Computed properties of CdSn2Se3 (I4/mmm)

This crystal was built from CdSn2Te3 (I4/mmm) by replacing Te by Se.

VASP relaxed the cell in r2SCAN, with PBE PAW potentials (Se, Cd, Sn_d), a 450 eV cutoff, Gaussian smearing of 0.1 eV. A copy was also relaxed with PBEsol (VASP) and the machine-learned potential MACE-MPA-0.

Computing times, on virtual CPUs of a shared AMD EPYC server
Method | k-points | One run
r2SCAN (VASP) | 9×9×9 | not given
r2SCAN (GPAW) | 9×9×9 | 22 min on 8 CPUs
PBEsol (VASP) | 9×9×9 | not given
TPSS (VASP) | 9×9×9 | not given
HSE06 (VASP) | 8×8×8 | not given
MACE-MPA-0 | n/a | under 1 s on 1 CPU
One run is the wall time to compute the 6-atom cell from scratch, at fixed geometry with those k-points, plus any analysis of its bands, orbitals and charges, which differs between methods. HSE06 (VASP) takes its exact exchange from every second k-point along each axis.

The density of states is a broadened average over interpolated bands, and can be 20% or more from the value at the Fermi level itself.

Formation energy (eV/atom): r2SCAN gives −0.477, PBEsol gives −0.443, MACE-MPA-0 gives −0.449
Volume per atom (Å³): r2SCAN gives 26.09, PBEsol gives 25.10, MACE-MPA-0 gives 26.37
Bulk modulus (GPa): MACE-MPA-0 gives 45
Density of states at E_F (states/eV per atom): r2SCAN gives 0.06, PBEsol gives 0.12

It has no band gap in r2SCAN, and the states at the Fermi level are mainly Se p and Sn s. It has none in HSE06 either.

At 0 K, MACE-MPA-0 finds it unstable, with imaginary vibration in a supercell of 24 atoms (down to 34i cm⁻¹).

data_CdSn2Se3
_symmetry_space_group_name_H-M 'I4/mmm'
_symmetry_Int_Tables_number 139
_cell_length_a 4.215
_cell_length_b 4.215
_cell_length_c 17.627
_cell_angle_alpha 90
_cell_angle_beta 90
_cell_angle_gamma 90
loop_
_atom_site_label
_atom_site_fract_x
_atom_site_fract_y
_atom_site_fract_z
Cd1 0 0 0
Sn1 0 0 0.3384
Se1 0 0 0.5
Se2 0 0 0.158